Relaxed structures: BiGaSe2Te

In BiGaSe2Te, every Bi atom was replaced by Sc, As or In. Each began in the structure of BiGaSe2Te, and the atoms and the lattice relaxed within its symmetry.

InGaSe2Te (R3m), held on the lattice of BiGaSe2Te, relaxed in PBE+D3(BJ) (VASP):
{"group": "R3m", "cell": {"a": 3.977, "c": 28.495}, "sites": [["Ga", "3a", 0, 0, 0.394], ["In", "3a", 0, 0, 0.6033], ["Se", "3a", 0, 0, 0.7681], ["Se", "3a", 0, 0, 0.9976], ["Te", "3a", 0, 0, 0.2078]]}
